Relaxed structures: Pb2HfNbO6

The crystal structure of Pb2HfNbO6 was changed from P4/mmm to R3m or P4mm. The composition was held, and the atoms and the lattice relaxed within each structure's symmetry.

Pb2HfNbO6 (P4mm), relaxed in PBEsol (VASP):
{"group": "P4mm", "cell": {"a": 5.781, "c": 4.076}, "sites": [["Hf", "1b", 0.5, 0.5, 0.5814], ["Nb", "1a", 0, 0, 0.5833], ["O", "1a", 0, 0, 0.0955], ["O", "1b", 0.5, 0.5, 0.0887], ["O", "4d", 0.2463, 0.2463, 0.6095], ["Pb", "2c", 0, 0.5, 0.026]]}
